Relaxed structures: Pd2Au3Ag

Films of Pd2Au3Ag were cut with (010) or (100) faces. Each has the bulk's composition, and bare surfaces. Indices refer to the conventional cell of the ordered crystal (C2/m). On the hexagonal axes of the simpler crystal in which Pd and Ag aren't told apart, (010) is of the type {11-20}. The in-plane lattice was held at the bulk's, and all atoms relaxed.

The (010) surface of Pd2Au3Ag (C2/m), 12.8 Å film, relaxed in r2SCAN (VASP):
18
Lattice="4.9172 -0.0053 0 -1.648 4.6901 0 0 0 24.4076" pbc="T T F"
Au 0 0 6.513
Pd 1.635 2.342 6.567
Au -0.824 2.345 7.795
Ag 2.459 -0.003 7.869
Pd 1.635 2.342 9.326
Au 0 0 9.364
Au -0.824 2.345 10.733
Pd 2.459 -0.003 10.77
Au 0 0 12.204
Ag 1.635 2.342 12.204
Pd 2.459 -0.003 13.637
Au -0.824 2.345 13.674
Au 0 0 15.043
Pd 1.635 2.342 15.082
Ag 2.459 -0.003 16.538
Au -0.824 2.345 16.612
Pd 1.635 2.342 17.841
Au 0 0 17.895

The (010) surface of Pd2Au3Ag (C2/m), 12.8 Å film, relaxed in PBEsol (VASP):
18
Lattice="4.8671 -0.0001 0 -1.6263 4.6344 0 0 0 24.4076" pbc="T T F"
Au 0 0 6.576
Pd 1.62 2.317 6.636
Ag 2.434 0 7.922
Au -0.813 2.317 7.86
Au 0 0 9.391
Pd 1.62 2.317 9.363
Pd 2.434 0 10.788
Au -0.813 2.317 10.757
Au 0 0 12.204
Ag 1.62 2.317 12.204
Pd 2.434 0 13.62
Au -0.813 2.317 13.65
Au 0 0 15.016
Pd 1.62 2.317 15.044
Ag 2.434 0 16.485
Au -0.813 2.317 16.547
Au 0 0 17.831
Pd 1.62 2.317 17.772

The (100) surface of Pd2Au3Ag (C2/m), 11.6 Å film, relaxed in r2SCAN (VASP):
30
Lattice="4.9172 0 0 0 8.6366 0 0 0 22.2687" pbc="T T F"
Ag 3.263 0 6.407
Au 0.779 1.472 6.434
Au 0.795 4.318 6.407
Au 0.779 7.165 6.434
Pd 3.244 2.888 6.505
Pd 3.244 5.748 6.505
Au 1.644 0 8.78
Pd 4.1 1.434 8.791
Au 1.643 2.861 8.803
Ag 4.115 4.318 8.803
Au 1.643 5.776 8.803
Pd 4.1 7.202 8.791
Ag 0.006 0 11.134
Au 2.464 1.45 11.134
Pd 0.006 2.877 11.134
Au 2.464 4.318 11.134
Pd 0.006 5.759 11.134
Au 2.464 7.187 11.134
Au 3.284 0 13.488
Pd 0.828 1.434 13.478
Au 3.286 2.861 13.466
Ag 0.814 4.318 13.466
Au 3.286 5.776 13.466
Pd 0.828 7.202 13.478
Au 4.149 1.472 15.834
Pd 1.685 2.888 15.764
Pd 1.685 5.748 15.764
Au 4.149 7.165 15.834
Ag 1.666 0 15.862
Au 4.134 4.318 15.861

The (100) surface of Pd2Au3Ag (C2/m), 11.6 Å film, relaxed in PBEsol (VASP):
30
Lattice="4.8671 0 0 0 8.5349 0 0 0 22.2687" pbc="T T F"
Ag 3.237 0 6.462
Au 0.782 1.451 6.486
Au 0.797 4.267 6.462
Au 0.782 7.084 6.486
Pd 3.225 2.856 6.559
Pd 3.225 5.679 6.559
Au 1.628 0 8.805
Pd 4.06 1.417 8.819
Au 1.626 2.83 8.827
Ag 4.073 4.267 8.832
Au 1.626 5.705 8.827
Pd 4.06 7.117 8.819
Ag 0.006 0 11.134
Au 2.439 1.431 11.134
Pd 0.006 2.843 11.134
Au 2.439 4.267 11.134
Pd 0.006 5.692 11.134
Au 2.439 7.104 11.134
Pd 0.819 1.417 13.45
Au 3.252 2.83 13.442
Ag 0.806 4.267 13.437
Au 3.252 5.705 13.442
Pd 0.819 7.117 13.45
Au 3.25 0 13.463
Pd 1.654 2.856 15.71
Pd 1.654 5.679 15.71
Ag 1.642 0 15.807
Au 4.097 1.451 15.782
Au 4.081 4.267 15.807
Au 4.097 7.084 15.782
